Relaxed structures: NaFeAs

The outermost plane of As on both faces of a (100) film of NaFeAs was replaced by N, Ga or Pb. The film has 21 atoms in its cell. They relaxed, at the in-plane lattice that an earlier step gave it.

A (100) film of NaFeAs, about 14 Å thick (on the ordered crystal's own axes), relaxed in PBEsol (VASP) (doubtful):
21
Lattice="3.8614 0 0 0 6.8601 0 0 0 24.6076" pbc="T T F"
Na 0 2.02 6.025
As 0 5.723 6.354
Fe 1.931 6.737 6.937
Fe 0 0.048 8.426
Na 1.931 4.4 8.351
As 1.931 1.447 8.537
Fe 1.931 0.039 10.364
Na 0 2.458 10.425
As 0 5.627 10.359
Fe 0 0.03 12.304
As 1.931 1.296 12.304
Na 1.931 4.533 12.304
Fe 1.931 0.039 14.244
Na 0 2.458 14.183
As 0 5.627 14.249
As 1.931 1.447 16.07
Fe 0 0.048 16.182
Na 1.931 4.4 16.256
Fe 1.931 6.737 17.671
As 0 5.723 18.254
Na 0 2.02 18.582

A (100) film of NaFeAs, about 14 Å thick (on the ordered crystal's own axes), relaxed in PBE (our DFT code) (doubtful):
21
Lattice="3.8614 0 0 0 6.8601 0 0 0 24.6076" pbc="T T F"
Na 0 2.231 5.944
As 0 5.664 6.323
Fe 1.931 6.82 6.616
Na 1.931 4.424 8.272
As 1.931 1.365 8.412
Fe 0 6.856 8.372
Fe 1.931 0.025 10.342
Na 0 2.428 10.345
As 0 5.579 10.336
As 1.931 1.309 12.304
Na 1.931 4.483 12.304
Fe 0 6.859 12.304
Fe 1.931 0.025 14.266
Na 0 2.428 14.263
As 0 5.579 14.272
As 1.931 1.365 16.195
Fe 0 6.856 16.236
Na 1.931 4.424 16.336
Fe 1.931 6.82 17.991
As 0 5.664 18.284
Na 0 2.231 18.664

A (100) film of NaFeAs, about 14 Å thick (on the ordered crystal's own axes), relaxed in r2SCAN+rVV10 (our DFT code) (doubtful):
21
Lattice="3.8614 0 0 0 6.8601 0 0 0 24.6076" pbc="T T F"
Na 0 2.06 6.075
As 0 5.683 6.378
Fe 1.931 6.721 6.945
Fe 0 0.04 8.423
Na 1.931 4.402 8.377
As 1.931 1.446 8.533
Fe 1.931 0.043 10.367
Na 0 2.456 10.422
As 0 5.63 10.366
Fe 0 0.042 12.304
As 1.931 1.313 12.304
Na 1.931 4.537 12.304
Fe 1.931 0.043 14.24
Na 0 2.456 14.186
As 0 5.63 14.241
As 1.931 1.446 16.075
Fe 0 0.04 16.185
Na 1.931 4.402 16.231
Fe 1.931 6.721 17.663
As 0 5.683 18.229
Na 0 2.06 18.532

A (100) film of NaFeAs, about 14 Å thick (on the ordered crystal's own axes), with Pb for the outermost As, spin-polarized, relaxed in PBEsol (VASP) (doubtful):
21
Lattice="3.8614 0 0 0 6.8601 0 0 0 25.5386" pbc="T T F"
Na 0 2.099 6.397
Pb 0 5.404 6.391
Fe 1.931 6.836 7.372
Na 1.931 4.417 8.839
Fe 0 0.065 8.851
As 1.931 1.55 9.017
Fe 1.931 0.05 10.804
As 0 5.578 10.818
Na 0 2.498 10.915
Fe 0 0.019 12.769
As 1.931 1.328 12.769
Na 1.931 4.516 12.769
Na 0 2.498 14.624
Fe 1.931 0.05 14.735
As 0 5.578 14.721
As 1.931 1.55 16.521
Fe 0 0.065 16.687
Na 1.931 4.417 16.7
Fe 1.931 6.836 18.167
Na 0 2.099 19.142
Pb 0 5.404 19.148

A (100) film of NaFeAs, about 14 Å thick (on the ordered crystal's own axes), with Pb for the outermost As, spin-polarized, relaxed in PBE (our DFT code) (doubtful):
21
Lattice="3.8614 0 0 0 6.8601 0 0 0 25.5386" pbc="T T F"
Pb 0 5.37 6.062
Na 0 2.073 6.154
Fe 1.931 6.823 7.206
Fe 0 0.038 8.727
Na 1.931 4.418 8.689
As 1.931 1.561 8.893
Fe 1.931 0.092 10.767
Na 0 2.523 10.835
As 0 5.557 10.761
Fe 0 0.025 12.769
As 1.931 1.407 12.769
Na 1.931 4.514 12.769
Na 0 2.523 14.703
Fe 1.931 0.092 14.772
As 0 5.557 14.778
As 1.931 1.561 16.645
Fe 0 0.038 16.811
Na 1.931 4.418 16.849
Fe 1.931 6.823 18.333
Na 0 2.073 19.385
Pb 0 5.37 19.477

A (100) film of NaFeAs, about 14 Å thick (on the ordered crystal's own axes), with Pb for the outermost As, spin-polarized, relaxed in r2SCAN+rVV10 (our DFT code) (doubtful):
21
Lattice="3.8614 0 0 0 6.8601 0 0 0 25.5386" pbc="T T F"
Pb 0 5.32 6.226
Na 0 2.168 6.406
Fe 1.931 6.783 7.238
As 1.931 1.7 8.794
Na 1.931 4.443 8.81
Fe 0 0.043 8.863
Fe 1.931 0.091 10.659
Na 0 2.511 10.816
As 0 5.396 10.803
Fe 0 0.011 12.769
As 1.931 1.487 12.769
Na 1.931 4.45 12.769
Na 0 2.511 14.722
As 0 5.396 14.736
Fe 1.931 0.091 14.879
Fe 0 0.043 16.676
As 1.931 1.7 16.745
Na 1.931 4.443 16.728
Fe 1.931 6.783 18.3
Na 0 2.168 19.133
Pb 0 5.32 19.312
